Relaxed structures: Ca2PbBiO6

Biaxial strain was applied to Ca2PbBiO6 in the (10-10) plane. Positive strain is tensile. The atoms and the rest of the lattice relaxed, so that the only stress is the imposed one.

Ca2PbBiO6 (R3), -0.5% biaxial strain in the (10-10) plane, relaxed in r2SCAN (VASP):
10
Lattice="-2.893 4.9861 1.6859 2.893 4.9861 1.6859 0 4.9866 -3.3732" pbc="T T T"
O 1.208 8.196 -1.872
Ca 2.891 9.971 -1.684
O -1.003 5.699 -1.374
O 1.687 5.697 -0.194
O -2.216 8.197 -0.129
Pb 0.002 4.2 -0.004
Ca 0.002 7.476 0.003
Bi -0.001 11.69 -0.004
O -0.672 5.701 1.566
O 0.996 8.196 1.998

Ca2PbBiO6 (R3), -0.5% biaxial strain in the (10-10) plane, relaxed in PBEsol (VASP):
10
Lattice="-2.8829 4.975 1.6801 2.8829 4.975 1.6801 0 4.9756 -3.3616" pbc="T T T"
O 1.204 8.183 -1.848
Ca 2.881 9.941 -1.678
O -0.983 5.691 -1.378
O 1.681 5.689 -0.174
O -2.194 8.184 -0.138
Pb 0.002 4.185 -0.004
Ca 0.002 7.451 0.003
Bi -0.001 11.658 -0.004
O -0.685 5.692 1.551
O 0.976 8.183 1.982

Ca2PbBiO6 (R3), -1% biaxial strain in the (10-10) plane, relaxed in r2SCAN (VASP):
10
Lattice="-2.8785 4.9608 1.693 2.8785 4.9608 1.6931 0 4.9621 -3.3898" pbc="T T T"
Ca -0.005 4.967 -3.384
O 1.195 8.153 -1.882
O -0.993 5.669 -1.381
O 1.684 5.666 -0.194
O -2.209 8.155 -0.133
Pb 0.004 4.177 -0.008
Ca 0.005 7.445 0.006
Bi -0.003 11.628 -0.009
O -0.666 5.672 1.571
O 0.987 8.154 2.007

Ca2PbBiO6 (R3), -1% biaxial strain in the (10-10) plane, relaxed in PBEsol (VASP):
10
Lattice="-2.8684 4.9498 1.6873 2.8684 4.9498 1.6873 0 4.951 -3.3782" pbc="T T T"
O 1.192 8.14 -1.857
Ca 2.864 9.898 -1.685
O -0.972 5.661 -1.385
O 1.677 5.658 -0.174
O -2.186 8.142 -0.142
Pb 0.004 4.161 -0.008
Ca 0.005 7.419 0.007
Bi -0.003 11.596 -0.009
O -0.679 5.664 1.555
O 0.968 8.141 1.992

Ca2PbBiO6 (R3), -1.5% biaxial strain in the (10-10) plane, relaxed in r2SCAN (VASP):
10
Lattice="-2.8639 4.9353 1.6998 2.864 4.9353 1.6999 -0.0001 4.9378 -3.4069" pbc="T T T"
Ca -0.008 4.95 -3.398
O 1.183 8.11 -1.891
O -0.983 5.639 -1.388
O 1.68 5.634 -0.195
O -2.201 8.114 -0.139
Pb 0.005 4.153 -0.012
Ca 0.008 7.414 0.009
Bi -0.004 11.566 -0.015
O -0.659 5.644 1.574
O 0.979 8.111 2.016

Ca2PbBiO6 (R3), -1.5% biaxial strain in the (10-10) plane, relaxed in PBEsol (VASP):
10
Lattice="-2.8539 4.9245 1.6946 2.8539 4.9245 1.6946 0 4.9266 -3.3952" pbc="T T T"
O 1.179 8.098 -1.866
Ca 2.846 9.854 -1.691
O -0.962 5.631 -1.391
O 1.673 5.626 -0.175
O -2.179 8.101 -0.147
Pb 0.006 4.137 -0.012
Ca 0.007 7.388 0.009
Bi -0.004 11.534 -0.014
O -0.673 5.636 1.559
O 0.959 8.099 2.001

Ca2PbBiO6 (R3), -1.5% biaxial strain in the (10-10) plane, other dimensions held, relaxed in r2SCAN (VASP):
10
Lattice="-2.864 4.9362 1.6787 2.864 4.9362 1.6787 0 4.9362 -3.3574" pbc="T T T"
Ca -0.004 4.945 -3.352
O 1.19 8.111 -1.858
O -0.984 5.64 -1.369
O 1.673 5.636 -0.186
O -2.193 8.113 -0.13
Pb 0.003 4.154 -0.005
Ca 0.004 7.412 0.006
Bi -0.002 11.567 -0.005
O -0.667 5.642 1.555
O 0.98 8.113 1.987

Ca2PbBiO6 (R3), -1.5% biaxial strain in the (10-10) plane, other dimensions held, relaxed in PBEsol (VASP):
10
Lattice="-2.8539 4.9252 1.6728 2.8539 4.9252 1.6728 0 4.9252 -3.3456" pbc="T T T"
O 1.187 8.099 -1.834
Ca 2.85 9.851 -1.668
O -0.963 5.632 -1.373
O 1.666 5.629 -0.166
O -2.17 8.1 -0.139
Pb 0.003 4.138 -0.005
Ca 0.004 7.387 0.007
Bi -0.002 11.535 -0.005
O -0.681 5.633 1.539
O 0.96 8.101 1.972
